Relaxed structures: Sc2IrBiO8

One point defect at a time was put into Sc2IrBiO8: O vacancy (next to 1 Bi, 1 Ir and 1 Sc); Ir-on-Sc antisite. The perfect cell has 24 atoms. Its lattice was held, and the atoms relaxed.

Sc2IrBiO8 (Cmmm), spin-polarized, not the ground state, relaxed in r2SCAN+rVV10:
{"group": "Cmmm", "cell": {"a": 6.654, "b": 6.802, "c": 6.425}, "sites": [["Bi", "2a", 0, 0, 0], ["Ir", "2d", 0, 0, 0.5], ["O", "4g", 0.1882, 0.5, 0], ["O", "4h", 0.2125, 0.5, 0.5], ["O", "8n", 0, 0.1893, 0.2689], ["Sc", "4l", 0, 0.5, 0.2544]]}

A neutral O vacancy (next to 1 Bi, 1 Ir and 1 Sc) in Sc2IrBiO8 (Cmmm), 24-atom cell, spin-polarized, not the ground state, relaxed in r2SCAN:
23
Lattice="6.6741 0 0 0 -6.835 0 -3.337 -3.4175 -6.4309" pbc="T T T"
O -1.237 -3.56 -6.428
O 1.237 -3.56 -6.428
Bi 3.337 -3.543 -6.365
Bi 0 -6.35 -6.322
Sc 3.337 -6.923 -4.889
Sc 0 -3.162 -4.792
O 3.337 -9.025 -4.721
O 0 -8.066 -4.727
O 3.337 -4.805 -4.638
O 1.888 -6.777 -3.254
O 4.786 -6.777 -3.254
O -1.398 -3.489 -3.268
O 1.398 -3.489 -3.268
Ir 3.337 -3.435 -3.19
Ir 0 -6.922 -3.142
O 3.337 -2.013 -1.885
O 0 -1.377 -1.756
Sc 3.337 -6.675 -1.647
O 0 -5.663 -1.646
O 3.337 -4.565 -1.601
Sc 0 -3.575 -1.626
O 1.249 -3.453 -0.039
O 5.425 -3.453 -0.039

A neutral O vacancy (next to 1 Bi, 1 Ir and 1 Sc) in Sc2IrBiO8 (Cmmm), 24-atom cell, spin-polarized, not the ground state, relaxed in PBEsol:
23
Lattice="6.6705 0 0 0 -6.8193 0 -3.3353 -3.4096 -6.4285" pbc="T T T"
O -1.214 -3.576 -6.42
O 1.214 -3.576 -6.42
Bi 3.335 -3.557 -6.371
Bi 0 -6.323 -6.314
Sc 3.335 -6.909 -4.877
Sc 0 -3.159 -4.784
O 3.335 -9.006 -4.704
O 0 -8.046 -4.732
O 3.335 -4.799 -4.591
O 1.894 -6.76 -3.252
O 4.776 -6.76 -3.252
O -1.395 -3.474 -3.26
O 1.395 -3.474 -3.26
Ir 0 -6.895 -3.158
Ir 3.335 -3.424 -3.189
O 3.335 -1.998 -1.902
O 0 -1.383 -1.797
O 0 -5.644 -1.672
Sc 3.335 -6.66 -1.643
O 3.335 -4.555 -1.609
Sc 0 -3.568 -1.625
O 1.239 -3.428 -0.033
O 5.432 -3.428 -0.033

A neutral O vacancy (next to 1 Bi, 1 Ir and 1 Sc) in Sc2IrBiO8 (Cmmm), 24-atom cell, spin-polarized, not the ground state, relaxed in r2SCAN+rVV10:
23
Lattice="6.6543 0 0 0 -6.8016 0 -3.3272 -3.4008 -6.4252" pbc="T T T"
O -1.234 -3.55 -6.424
O 1.234 -3.55 -6.424
Bi 3.327 -3.532 -6.362
Bi 0 -6.307 -6.307
Sc 3.327 -6.893 -4.883
Sc 0 -3.156 -4.787
O 3.327 -8.983 -4.719
O 0 -8.026 -4.732
O 3.327 -4.786 -4.631
O 1.886 -6.742 -3.252
O 4.768 -6.742 -3.252
O -1.392 -3.475 -3.265
O 1.392 -3.475 -3.265
Ir 3.327 -3.419 -3.184
Ir 0 -6.881 -3.147
O 3.327 -1.998 -1.881
O 0 -1.373 -1.761
Sc 3.327 -6.636 -1.647
O 0 -5.633 -1.644
O 3.327 -4.541 -1.59
Sc 0 -3.553 -1.627
O 1.248 -3.433 -0.038
O 5.406 -3.433 -0.038

A neutral Ir-on-Sc antisite in Sc2IrBiO8 (Cmmm), 24-atom cell, spin-polarized, not the ground state, relaxed in r2SCAN:
24
Lattice="6.6741 0 0 0 -6.835 0 -3.337 -3.4175 -6.4309" pbc="T T T"
Bi 3.337 -3.417 -6.41
O -1.214 -3.417 -6.332
O 1.214 -3.417 -6.332
Sc 3.337 -6.835 -4.781
O 3.337 -8.94 -4.712
O 0 -8.198 -4.715
O 0 -5.472 -4.715
O 3.337 -4.73 -4.712
Ir 0 -3.418 -4.729
O -1.386 -3.417 -3.25
O 1.386 -3.417 -3.25
Ir 3.337 -3.418 -3.262
Ir 0 -6.835 -3.215
O 1.933 -6.835 -3.199
O 4.741 -6.835 -3.199
O 0 -5.541 -1.754
O 3.337 -4.725 -1.754
O 3.337 -2.11 -1.754
O 0 -1.294 -1.754
Sc 3.337 -6.835 -1.641
Sc 0 -3.417 -1.637
Bi 3.337 -3.417 -0.056
O 1.256 -3.417 -0.005
O 5.418 -3.417 -0.005

A neutral Ir-on-Sc antisite in Sc2IrBiO8 (Cmmm), 24-atom cell, spin-polarized, not the ground state, relaxed in PBEsol (doubtful):
24
Lattice="6.6705 0 0 0 -6.8193 0 -3.3353 -3.4096 -6.4285" pbc="T T T"
Bi 3.335 -3.41 -6.418
O -1.19 -3.41 -6.306
O 1.19 -3.41 -6.306
Sc 3.335 -6.819 -4.773
O 3.335 -8.914 -4.685
O 0 -8.227 -4.671
O 0 -5.412 -4.671
O 3.335 -4.725 -4.685
Ir 0 -3.41 -4.71
Ir 3.335 -3.41 -3.264
Ir 0 -6.819 -3.225
O 1.945 -6.819 -3.191
O 4.725 -6.819 -3.191
O -1.388 -3.41 -3.243
O 1.388 -3.41 -3.243
O 0 -5.518 -1.8
O 3.335 -4.721 -1.799
O 3.335 -2.098 -1.799
O 0 -1.301 -1.8
Sc 3.335 -6.819 -1.658
Sc 0 -3.41 -1.631
Bi 3.335 -3.41 -0.064
O 1.228 -3.41 -0.004
O 5.443 -3.41 -0.004

A neutral Ir-on-Sc antisite in Sc2IrBiO8 (Cmmm), 24-atom cell, spin-polarized, not the ground state, relaxed in r2SCAN+rVV10:
24
Lattice="6.6543 0 0 0 -6.8016 0 -3.3272 -3.4008 -6.4252" pbc="T T T"
Bi 3.327 -3.401 -6.407
O -1.211 -3.401 -6.327
O 1.211 -3.401 -6.327
Sc 3.327 -6.802 -4.775
O 3.327 -8.894 -4.711
O 0 -8.156 -4.713
O 0 -5.448 -4.713
O 3.327 -4.71 -4.711
Ir 0 -3.401 -4.722
Ir 3.327 -3.401 -3.261
Ir 0 -6.802 -3.216
O 1.928 -6.802 -3.196
O 4.727 -6.802 -3.196
O -1.383 -3.401 -3.245
O 1.383 -3.401 -3.245
O 0 -5.511 -1.752
O 3.327 -4.705 -1.75
O 3.327 -2.097 -1.75
O 0 -1.29 -1.752
Sc 3.327 -6.802 -1.637
Sc 0 -3.401 -1.634
Bi 3.327 -3.401 -0.058
O 1.253 -3.401 -0.003
O 5.401 -3.401 -0.003
